Computed properties of WMoRu5Ag (Amm2)

The starting structure is that of MoRu3 (P6_3/mmc), with 1/6 of the Ru replaced by Ag and 1/2 of the Mo replaced by W in one ordered arrangement.

Structure relaxed by r2SCAN in the program VASP. Also run on that structure: all-electron PBEsol (FLEUR). Relaxed separately: the machine-learned potential PET-MAD-S 1.6.

Computing times, on virtual CPUs of a shared Intel Xeon server
Method | k-points | One run
r2SCAN (VASP) | 9×8×8 | not given
r2SCAN (GPAW) | 9×8×8 | 9.2 min on 8 CPUs
PBEsol (FLEUR) | 9×8×8 | not given
r2SCAN+rVV10 (VASP) | 9×8×8 | not given
PET-MAD-S 1.6 | n/a | under 1 s on 1 CPU
One run is the wall time to compute the 8-atom cell from scratch, at fixed geometry with those k-points, plus any analysis of its bands, orbitals and charges, which differs between methods.

The density of states is a broadened average over interpolated bands, and can be 20% or more from the value at the Fermi level itself. The k-mesh alone can make changes of about 3% in the density of states, so its trend here is hardly resolved. A review of the runs doubts the density of states, as the average over energy may be far from the value at the Fermi level itself, and can even change the other way.

data_WMoRu5Ag
_symmetry_space_group_name_H-M 'Amm2'
_symmetry_Int_Tables_number 38
_cell_length_a 4.383
_cell_length_b 5.536
_cell_length_c 9.481
_cell_angle_alpha 90
_cell_angle_beta 90
_cell_angle_gamma 90
loop_
_atom_site_label
_atom_site_fract_x
_atom_site_fract_y
_atom_site_fract_z
Mo1 0 0 0.6632
Ru1 0.5 0.25 0.0809
Ru2 0.5 0 0.8328
Ru3 0 0.2485 0.4169
Ag1 0 0 0.1651
W1 0.5 0 0.3435

Formation energy (eV/atom): r2SCAN gives 0.147, PET-MAD-S 1.6 gives 0.147
Volume per atom (Å³): r2SCAN gives 14.38, PET-MAD-S 1.6 gives 14.29
Bulk modulus (GPa): PET-MAD-S 1.6 gives 249
Density of states at E_F (states/eV per atom): r2SCAN gives 0.74, PBEsol gives 0.81

It has no band gap in r2SCAN, and the states at the Fermi level are mainly Ru d.

At 0 K, PET-MAD-S 1.6 finds no imaginary vibration in a supercell of 64 atoms. In r2SCAN it is unstable against its elements.